Relaxed structures: Zr3Si3N8

Biaxial strain was applied to Zr3Si3N8 in the (0001) plane. Positive strain is tensile. Indices refer to the conventional cell of the ordered crystal (R3). The atoms and the rest of the lattice relaxed, so that the only stress is the imposed one.

Zr3Si3N8 (R3), -2.4% biaxial strain in the (0001) plane, relaxed in PBEsol (GPAW):
{"group": "R3", "cell": {"a": 8.961, "c": 6.79}, "sites": [["N", "3a", 0, 0, 0.5339], ["N", "3a", 0, 0, 0.9261], ["N", "9b", 0.0134, 0.5443, 0.0542], ["N", "9b", 0.1163, 0.3581, 0.7963], ["Si", "9b", 0.1737, 0.4484, 0.5557], ["Zr", "9b", 0.2097, 0.4259, 0.1071]]}

Zr3Si3N8 (R3), -1.2% biaxial strain in the (0001) plane, relaxed in PBEsol (GPAW):
{"group": "R3", "cell": {"a": 9.071, "c": 6.742}, "sites": [["N", "3a", 0, 0, 0.5273], ["N", "3a", 0, 0, 0.9264], ["N", "9b", 0.0122, 0.5445, 0.0554], ["N", "9b", 0.1142, 0.3573, 0.7972], ["Si", "9b", 0.1734, 0.4486, 0.5564], ["Zr", "9b", 0.2115, 0.4268, 0.1064]]}

Zr3Si3N8 (R3), +1.2% biaxial strain in the (0001) plane, relaxed in PBEsol (GPAW):
{"group": "R3", "cell": {"a": 9.292, "c": 6.661}, "sites": [["N", "3a", 0, 0, 0.509], ["N", "3a", 0, 0, 0.9253], ["N", "9b", 0.0074, 0.5436, 0.0586], ["N", "9b", 0.1115, 0.3569, 0.8004], ["Si", "9b", 0.1715, 0.449, 0.5587], ["Zr", "9b", 0.2099, 0.7815, 0.1043]]}

Zr3Si3N8 (R3), +2.4% biaxial strain in the (0001) plane, relaxed in PBEsol (GPAW):
{"group": "R3", "cell": {"a": 9.402, "c": 6.622}, "sites": [["N", "3a", 0, 0, 0.4962], ["N", "3a", 0, 0, 0.9245], ["N", "9b", 0.0032, 0.5424, 0.0606], ["N", "9b", 0.1109, 0.3572, 0.8028], ["Si", "9b", 0.1701, 0.4495, 0.5604], ["Zr", "9b", 0.2047, 0.7757, 0.1026]]}

Zr3Si3N8 (R3), +2.4% biaxial strain in the (0001) plane, other dimensions held, relaxed in PBEsol (GPAW):
{"group": "R3", "cell": {"a": 9.402, "c": 6.699}, "sites": [["N", "3a", 0, 0, 0.4935], ["N", "3a", 0, 0, 0.9214], ["N", "9b", 0.0016, 0.5419, 0.0613], ["N", "9b", 0.1112, 0.3593, 0.8032], ["Si", "9b", 0.1693, 0.4493, 0.5605], ["Zr", "9b", 0.2034, 0.7749, 0.1033]]}
